Magnetic moments of LaCrSi2O7 (Cmme)

The starting structure is that of GdMnGe2O7 (Cmme), with Mn replaced by Cr, Ge replaced by Si, and Gd replaced by La.

VASP relaxed the atoms and the lattice in PBE+U, with PBE PAW potentials (O, Si, Cr_pv, La), a 520 eV cutoff, Gaussian smearing of 0.05 eV, U = 3.7 eV on Cr d and 3×3×5 k-points along the computed cell's own vectors. r2SCAN was run once at that geometry, with no U, from the same starting spins. Its potential for Cr has the 3p shell in the core. The spins are collinear and spin–orbit coupling is left out, so no moment has an orbital part. An atom's moment is the part within a sphere round it, so the atoms' moments needn't add up to the cell's. In a test, such moments on V to Ni lay typically 0.2 to 0.4 μB from measured ordered moments. In a test, a search of spin orders like the one below ended with antiparallel spins for three in four known antiferromagnets, and with parallel ones for seven in eight ferromagnets.

Computing times, on virtual CPUs of a shared Intel Xeon server
Method | k-points | Work | Runs | Total CPU time
PBE+U (VASP) | 3×3×5 | 1 cell of 22 atoms, relaxed | 3 | 47 min
r2SCAN (VASP) | 3×3×5 | 1 cell of 22 atoms, fixed geometry | 1 | 48 min
A total includes any relaxation, mostly from another method's geometry, and further runs for band edges, spin states, other properties or references, whose cells and meshes can differ.

The PBE+U formation energy is against the pure elements, each relaxed by the same method but with no U on Cr. It includes the fitted corrections of Wang et al. (2021) that the Materials Project uses: −0.687 eV for each O and −1.999 eV for each Cr. In a test on known compounds, such values lay typically 0.05 eV per atom from measured enthalpies, and over 0.18 in one case of ten. It doesn't show whether the crystal is stable against other compounds.

Net spin moment of the 22-atom cell: PBE+U gives 6.00 μB, r2SCAN gives 6.00 μB
Formation energy: PBE+U gives −3.137 eV/atom
Volume: PBE+U gives 11.72 Å³ per atom

In PBE+U the state given has parallel spins, and a gap at the computed k-points. Its spins started with sizes of 4 μB on Cr. The crystal was first relaxed from a start with parallel spins, and one other pattern of signs was then tried at that geometry. The first state is the one given. The other had antiparallel spins that cancel, and lay within 1 meV per atom of Cr of it, above or below. So small a difference leaves the true order open. The relaxation kept the symmetry of the atoms and their starting spins. Any distortions of under 0.02 Å were then averaged out.

The crystal is orthorhombic, Cmme (No. 67), with a = 7.982 Å, b = 14.176 Å, c = 4.557 Å. These and the sites are of the conventional cell, and the computed one has 22 atoms.

Element | Site | Position | Spin moment in PBE+U (μB) | Spin moment in r2SCAN (μB)
O | 4g | 0, 1/4, 0.3122 | −0.03 | −0.03
O | 16o | 0.3391, 0.1495, 0.2546 | 0.01 | 0.02
O | 8m | 0, 0.0626, 0.2783 | 0.00 | 0.00
Si | 8m | 0, 0.1459, 0.5201 | 0.00 | 0.01
Cr | 4e | 1/4, 1/4, 0 | 2.89 | 2.82
La | 4a | 1/4, 0, 0 | 0.00 | 0.00